Relaxed structures: MoN

A uniaxial stress strained MoN along [0001]. Positive strain is tensile. The atoms and the rest of the lattice relaxed, so that the only stress is the imposed one.

MoN (P63mc), +1.2% uniaxial strain along [0001], relaxed in PBEsol (VASP):
{"group": "P6_3mc", "cell": {"a": 5.661, "c": 5.698}, "sites": [["Mo", "2a", 0, 0, 0.4847], ["Mo", "6c", 0.0187, 0.5093, 0.9928], ["N", "2b", "1/3", "2/3", 0.7242], ["N", "6c", 0.1667, 0.3334, 0.2466]]}

MoN (P63mc), +2.4% uniaxial strain along [0001], relaxed in PBEsol (VASP):
{"group": "P6_3mc", "cell": {"a": 5.642, "c": 5.765}, "sites": [["Mo", "2a", 0, 0, 0.4833], ["Mo", "6c", 0.0171, 0.5086, 0.9932], ["N", "2b", "1/3", "2/3", 0.7253], ["N", "6c", 0.1667, 0.3335, 0.2463]]}

MoN (P63mc), +3.6% uniaxial strain along [0001], relaxed in PBEsol (VASP):
{"group": "P6_3mc", "cell": {"a": 5.626, "c": 5.833}, "sites": [["Mo", "2a", 0, 0, 0.4811], ["Mo", "6c", 0.0159, 0.5079, 0.9938], ["N", "2b", "1/3", "2/3", 0.726], ["N", "6c", 0.1668, 0.3336, 0.2461]]}

MoN (P63mc), +3.6% uniaxial strain along [0001], other dimensions held, relaxed in PBEsol (VASP):
{"group": "P6_3mc", "cell": {"a": 5.682, "c": 5.833}, "sites": [["Mo", "2a", 0, 0, 0.4796], ["Mo", "6c", 0.0188, 0.5094, 0.9944], ["N", "2b", "1/3", "2/3", 0.725], ["N", "6c", 0.1667, 0.3335, 0.2464]]}
